Relaxed structures: Nb3Rh

In Nb3Rh, every Rh atom was replaced by Al, Sn, Ir or Au. Each began in the structure of Nb3Rh, and the atoms and the lattice relaxed within its symmetry.

Nb3Au (Pm-3n), held on the lattice of Nb3Rh, relaxed in PBEsol (VASP):
{"group": "Pm-3n", "cell": {"a": 5.105}, "sites": [["Au", "2a", 0, 0, 0], ["Nb", "6c", 0, 0.5, 0.25]]}
